Relaxed structures: InGa4BP6

One point defect at a time was put into InGa4BP6: P-on-Ga antisite (site 3 of 4); Ga-on-In antisite. The perfect cell has 48 atoms. Its lattice was held, and the atoms relaxed.

InGa4BP6 (P3m1), relaxed in r2SCAN+rVV10:
{"group": "P3m1", "cell": {"a": 3.797, "c": 18.78}, "sites": [["B", "1a", 0, 0, 0.9991], ["Ga", "1a", 0, 0, 0.4922], ["Ga", "1b", "1/3", "2/3", 0.3242], ["Ga", "1b", "1/3", "2/3", 0.8517], ["Ga", "1c", "2/3", "1/3", 0.1563], ["In", "1c", "2/3", "1/3", 0.67], ["P", "1a", 0, 0, 0.3674], ["P", "1a", 0, 0, 0.895], ["P", "1b", "1/3", "2/3", 0.1994], ["P", "1b", "1/3", "2/3", 0.728], ["P", "1c", "2/3", "1/3", 0.0313], ["P", "1c", "2/3", "1/3", 0.5356]]}

A neutral P-on-Ga antisite (site 3 of 4) in InGa4BP6 (P3m1), 48-atom cell, relaxed in r2SCAN:
{"group": "P3m1", "cell": {"a": 7.618, "c": 18.822}, "sites": [["B", "1b", "1/3", "2/3", 0.9999], ["B", "3d", 0.3259, 0.163, 0.0005], ["Ga", "1a", 0, 0, 0.1488], ["Ga", "1b", "1/3", "2/3", 0.5079], ["Ga", "1c", "2/3", "1/3", 0.8456], ["Ga", "3d", 0.0023, 0.5012, 0.6775], ["Ga", "3d", 0.1667, 0.3333, 0.8438], ["Ga", "3d", 0.3336, 0.1668, 0.5079], ["Ga", "3d", 0.5, 0.0001, 0.1471], ["In", "1c", "2/3", "1/3", 0.329], ["In", "3d", 0.1672, 0.3343, 0.3296], ["P", "1a", 0, 0, 0.2728], ["P", "1a", 0, 0, 0.6748], ["P", "1a", 0, 0, 0.7979], ["P", "1b", "1/3", "2/3", 0.1038], ["P", "1b", "1/3", "2/3", 0.633], ["P", "1c", "2/3", "1/3", 0.4642], ["P", "1c", "2/3", "1/3", 0.9698], ["P", "3d", 0.0001, 0.5001, 0.2714], ["P", "3d", 0.1632, 0.3264, 0.9687], ["P", "3d", 0.1667, 0.3333, 0.4648], ["P", "3d", 0.3319, 0.166, 0.1046], ["P", "3d", 0.3407, 0.1703, 0.6334], ["P", "3d", 0.5003, 0.0006, 0.8017]]}

A neutral P-on-Ga antisite (site 3 of 4) in InGa4BP6 (P3m1), 48-atom cell, relaxed in PBEsol:
{"group": "P3m1", "cell": {"a": 7.585, "c": 18.776}, "sites": [["B", "1b", "1/3", "2/3", 0.9985], ["B", "3d", 0.3272, 0.1636, 0.9998], ["Ga", "1a", 0, 0, 0.1483], ["Ga", "1b", "1/3", "2/3", 0.5077], ["Ga", "1c", "2/3", "1/3", 0.8462], ["Ga", "3d", 0.0035, 0.5017, 0.6782], ["Ga", "3d", 0.1665, 0.333, 0.8437], ["Ga", "3d", 0.3315, 0.1658, 0.5084], ["Ga", "3d", 0.5001, 0.0002, 0.1468], ["In", "1c", "2/3", "1/3", 0.3306], ["In", "3d", 0.1672, 0.3345, 0.3295], ["P", "1a", 0, 0, 0.2725], ["P", "1a", 0, 0, 0.6738], ["P", "1a", 0, 0, 0.7952], ["P", "1b", "1/3", "2/3", 0.1028], ["P", "1b", "1/3", "2/3", 0.6329], ["P", "1c", "2/3", "1/3", 0.4661], ["P", "1c", "2/3", "1/3", 0.9705], ["P", "3d", 0.1631, 0.3261, 0.9689], ["P", "3d", 0.1667, 0.3334, 0.4645], ["P", "3d", 0.3321, 0.166, 0.1039], ["P", "3d", 0.3355, 0.1678, 0.6347], ["P", "3d", 0.5004, 0.0009, 0.802], ["P", "3d", 0.5005, 0.001, 0.2713]]}

A neutral P-on-Ga antisite (site 3 of 4) in InGa4BP6 (P3m1), 48-atom cell, relaxed in r2SCAN+rVV10:
{"group": "P3m1", "cell": {"a": 7.594, "c": 18.78}, "sites": [["B", "1b", "1/3", "2/3", 0.9994], ["B", "3d", 0.3266, 0.1633, 0.0003], ["Ga", "1a", 0, 0, 0.1487], ["Ga", "1b", "1/3", "2/3", 0.5079], ["Ga", "1c", "2/3", "1/3", 0.8457], ["Ga", "3d", 0.0026, 0.5013, 0.6776], ["Ga", "3d", 0.1666, 0.3332, 0.8438], ["Ga", "3d", 0.3334, 0.1667, 0.5081], ["Ga", "3d", 0.5, 0, 0.1471], ["In", "1c", "2/3", "1/3", 0.3294], ["In", "3d", 0.1671, 0.3343, 0.3298], ["P", "1a", 0, 0, 0.2727], ["P", "1a", 0, 0, 0.6747], ["P", "1a", 0, 0, 0.7972], ["P", "1b", "1/3", "2/3", 0.1036], ["P", "1b", "1/3", "2/3", 0.6329], ["P", "1c", "2/3", "1/3", 0.4645], ["P", "1c", "2/3", "1/3", 0.9699], ["P", "3d", 0, 0.5, 0.2713], ["P", "3d", 0.1633, 0.3266, 0.9686], ["P", "3d", 0.1667, 0.3333, 0.4648], ["P", "3d", 0.332, 0.166, 0.1046], ["P", "3d", 0.3399, 0.17, 0.6336], ["P", "3d", 0.5003, 0.0007, 0.8017]]}

A neutral Ga-on-In antisite in InGa4BP6 (P3m1), 48-atom cell, relaxed in r2SCAN:
{"group": "P3m1", "cell": {"a": 7.618, "c": 18.822}, "sites": [["B", "1a", 0, 0, 0.0032], ["B", "3d", 0.0006, 0.5003, 0.002], ["Ga", "1a", 0, 0, 0.5075], ["Ga", "1b", "1/3", "2/3", 0.3258], ["Ga", "1b", "1/3", "2/3", 0.8439], ["Ga", "1c", "2/3", "1/3", 0.1486], ["Ga", "1c", "2/3", "1/3", 0.6731], ["Ga", "3d", 0.0046, 0.5023, 0.505], ["Ga", "3d", 0.1669, 0.3338, 0.6753], ["Ga", "3d", 0.1677, 0.3354, 0.1508], ["Ga", "3d", 0.3336, 0.1668, 0.8438], ["In", "3d", 0.3332, 0.1666, 0.3301], ["P", "1a", 0, 0, 0.1081], ["P", "1a", 0, 0, 0.6326], ["P", "1b", "1/3", "2/3", 0.4547], ["P", "1b", "1/3", "2/3", 0.9693], ["P", "1c", "2/3", "1/3", 0.2722], ["P", "1c", "2/3", "1/3", 0.7994], ["P", "3d", 0.0005, 0.5002, 0.106], ["P", "3d", 0.0023, 0.5011, 0.6307], ["P", "3d", 0.1667, 0.3335, 0.8006], ["P", "3d", 0.1736, 0.3472, 0.2758], ["P", "3d", 0.3332, 0.1666, 0.4643], ["P", "3d", 0.3332, 0.1666, 0.9696]]}

A neutral Ga-on-In antisite in InGa4BP6 (P3m1), 48-atom cell, relaxed in PBEsol:
{"group": "P3m1", "cell": {"a": 7.585, "c": 18.776}, "sites": [["B", "1c", "2/3", "1/3", 0.0027], ["B", "3d", 0.1664, 0.3328, 0.0015], ["Ga", "1a", 0, 0, 0.3259], ["Ga", "1a", 0, 0, 0.8444], ["Ga", "1b", "1/3", "2/3", 0.1484], ["Ga", "1b", "1/3", "2/3", 0.6732], ["Ga", "1c", "2/3", "1/3", 0.5075], ["Ga", "3d", 0.0004, 0.5002, 0.8443], ["Ga", "3d", 0.1642, 0.3285, 0.505], ["Ga", "3d", 0.3313, 0.1657, 0.1506], ["Ga", "3d", 0.3329, 0.1664, 0.6756], ["In", "3d", 0.5001, 0.0002, 0.3301], ["P", "1a", 0, 0, 0.4544], ["P", "1a", 0, 0, 0.9699], ["P", "1b", "1/3", "2/3", 0.272], ["P", "1b", "1/3", "2/3", 0.7995], ["P", "1c", "2/3", "1/3", 0.1075], ["P", "1c", "2/3", "1/3", 0.6326], ["P", "3d", 0.1655, 0.331, 0.6307], ["P", "3d", 0.1664, 0.3328, 0.1055], ["P", "3d", 0.3196, 0.1598, 0.2755], ["P", "3d", 0.3332, 0.1666, 0.8008], ["P", "3d", 0.5, 0.0001, 0.9702], ["P", "3d", 0.5001, 0.0001, 0.4641]]}

A neutral Ga-on-In antisite in InGa4BP6 (P3m1), 48-atom cell, relaxed in r2SCAN+rVV10:
{"group": "P3m1", "cell": {"a": 7.594, "c": 18.78}, "sites": [["B", "1c", "2/3", "1/3", 0.003], ["B", "3d", 0.1664, 0.3327, 0.0018], ["Ga", "1a", 0, 0, 0.3258], ["Ga", "1a", 0, 0, 0.8439], ["Ga", "1b", "1/3", "2/3", 0.1486], ["Ga", "1b", "1/3", "2/3", 0.6731], ["Ga", "1c", "2/3", "1/3", 0.5076], ["Ga", "3d", 0.0004, 0.5002, 0.8438], ["Ga", "3d", 0.1643, 0.3285, 0.505], ["Ga", "3d", 0.3313, 0.1656, 0.1509], ["Ga", "3d", 0.3328, 0.1664, 0.6754], ["In", "3d", 0.5001, 0.0001, 0.3303], ["P", "1a", 0, 0, 0.4545], ["P", "1a", 0, 0, 0.9692], ["P", "1b", "1/3", "2/3", 0.2721], ["P", "1b", "1/3", "2/3", 0.7993], ["P", "1c", "2/3", "1/3", 0.1081], ["P", "1c", "2/3", "1/3", 0.6326], ["P", "3d", 0.1655, 0.331, 0.6306], ["P", "3d", 0.1664, 0.3328, 0.106], ["P", "3d", 0.3195, 0.1598, 0.2757], ["P", "3d", 0.3332, 0.1666, 0.8006], ["P", "3d", 0.5, 0.0001, 0.9696], ["P", "3d", 0.5001, 0.0001, 0.4644]]}
